Computed properties of Ti2CuNiAl8 (P4/mmm)

This crystal was derived from MoCuAl4 (I422; itself made from Al2Cu by substitution) by replacing 50% of the Cu by Ni in an ordered pattern, then replacing Mo by Ti.

VASP relaxed the cell in PBEsol, with PBE PAW potentials (Al, Ti_sv, Ni, Cu), a 500 eV cutoff, Gaussian smearing of 0.1 eV. A copy was also relaxed with the machine-learned potential SevenNet-l3i5 and r2SCAN (our DFT code).

Computing times, on virtual CPUs of a shared Intel Xeon (Granite Rapids) server
Method | k-points | One run
PBEsol (VASP) | 5×5×6 | not given
r2SCAN (our DFT code) | 5×5×6 | 3.3 min on 2 CPUs
SevenNet-l3i5 | n/a | under 1 s on 1 CPU
One run is the wall time to compute the 12-atom cell from scratch, at fixed geometry with those k-points, plus any analysis of its bands, orbitals and charges, which differs between methods.

The density of states is a broadened average over interpolated bands, and can be 20% or more from the value at the Fermi level itself. The spins were started parallel, and another order may lie lower.

The crystal is tetragonal (P4/mmm). Its primitive cell in extended XYZ format, in Å:
12
Lattice="0 0 -6.3117 -6.3117 0 0 0 5.4177 0" pbc="T T T"
Al -4.745 1.37 -4.745
Al -1.566 4.048 -1.566
Al -4.745 1.37 -1.566
Al -1.566 4.048 -4.745
Al -1.566 1.37 -4.745
Al -4.745 4.048 -1.566
Al -1.566 1.37 -1.566
Al -4.745 4.048 -4.745
Ni 0 2.709 0
Cu -3.156 0 -3.156
Ti 0 0 0
Ti -3.156 2.709 -3.156

Property | Method and value
Formation energy (eV/atom) | PBEsol gives −0.045, SevenNet-l3i5 gives −0.231
Spin moment per atom (μB) | PBEsol gives 0.06, r2SCAN gives 0.15
Volume per atom (Å³) | PBEsol gives 17.99, SevenNet-l3i5 gives 17.75
Bulk modulus (GPa) | SevenNet-l3i5 gives 97
Density of states within 0.4 eV of E_F (states/eV per atom) | PBEsol gives 0.79, r2SCAN gives 0.67

It has no band gap in PBEsol. The force field EAM disagrees on the volume per atom, giving 19.97 Å³.

At 0 K, SevenNet-l3i5 finds a vibration that is very soft or unstable.